Relaxed structures: TaMo3Se6Te2

In TaMo3Se6Te2, every Ta atom was replaced by V or Nb. Each began in the structure of TaMo3Se6Te2, and the atoms and the lattice relaxed within its symmetry.

TaMo3Se6Te2 (P3m1), spin-polarized, relaxed in rev-vdW-DF2 (VASP):
{"group": "P3m1", "cell": {"a": 3.395, "c": 26.451}, "sites": [["Mo", "1a", 0, 0, 0.3749], ["Mo", "1c", "2/3", "1/3", 0.1317], ["Mo", "1c", "2/3", "1/3", 0.6158], ["Se", "1a", 0, 0, 0.0694], ["Se", "1a", 0, 0, 0.1939], ["Se", "1a", 0, 0, 0.5543], ["Se", "1c", "2/3", "1/3", 0.3126], ["Se", "1c", "2/3", "1/3", 0.4371], ["Se", "1c", "2/3", "1/3", 0.8074], ["Ta", "1a", 0, 0, 0.8705], ["Te", "1a", 0, 0, 0.6871], ["Te", "1c", "2/3", "1/3", 0.9454]]}

VMo3Se6Te2 (P3m1), spin-polarized, relaxed in rev-vdW-DF2 (VASP):
{"group": "P3m1", "cell": {"a": 3.365, "c": 26.334}, "sites": [["Mo", "1a", 0, 0, 0.3751], ["Mo", "1c", "2/3", "1/3", 0.1299], ["Mo", "1c", "2/3", "1/3", 0.6178], ["Se", "1a", 0, 0, 0.067], ["Se", "1a", 0, 0, 0.1928], ["Se", "1a", 0, 0, 0.5557], ["Se", "1c", "2/3", "1/3", 0.3122], ["Se", "1c", "2/3", "1/3", 0.4379], ["Se", "1c", "2/3", "1/3", 0.812], ["Te", "1a", 0, 0, 0.6899], ["Te", "1c", "2/3", "1/3", 0.9404], ["V", "1a", 0, 0, 0.8696]]}

NbMo3Se6Te2 (P3m1), relaxed in r2SCAN+D3(BJ) (VASP):
{"group": "P3m1", "cell": {"a": 3.396, "c": 26.415}, "sites": [["Mo", "1a", 0, 0, 0.3751], ["Mo", "1c", "2/3", "1/3", 0.1319], ["Mo", "1c", "2/3", "1/3", 0.6158], ["Nb", "1a", 0, 0, 0.8701], ["Se", "1a", 0, 0, 0.0702], ["Se", "1a", 0, 0, 0.1934], ["Se", "1a", 0, 0, 0.555], ["Se", "1c", "2/3", "1/3", 0.3136], ["Se", "1c", "2/3", "1/3", 0.4367], ["Se", "1c", "2/3", "1/3", 0.8077], ["Te", "1a", 0, 0, 0.6864], ["Te", "1c", "2/3", "1/3", 0.9441]]}

NbMo3Se6Te2 (P3m1), relaxed in rev-vdW-DF2 (VASP):
{"group": "P3m1", "cell": {"a": 3.393, "c": 26.432}, "sites": [["Mo", "1a", 0, 0, 0.3752], ["Mo", "1c", "2/3", "1/3", 0.1318], ["Mo", "1c", "2/3", "1/3", 0.6159], ["Nb", "1a", 0, 0, 0.8699], ["Se", "1a", 0, 0, 0.0694], ["Se", "1a", 0, 0, 0.1941], ["Se", "1a", 0, 0, 0.5544], ["Se", "1c", "2/3", "1/3", 0.3129], ["Se", "1c", "2/3", "1/3", 0.4375], ["Se", "1c", "2/3", "1/3", 0.8066], ["Te", "1a", 0, 0, 0.6873], ["Te", "1c", "2/3", "1/3", 0.9449]]}
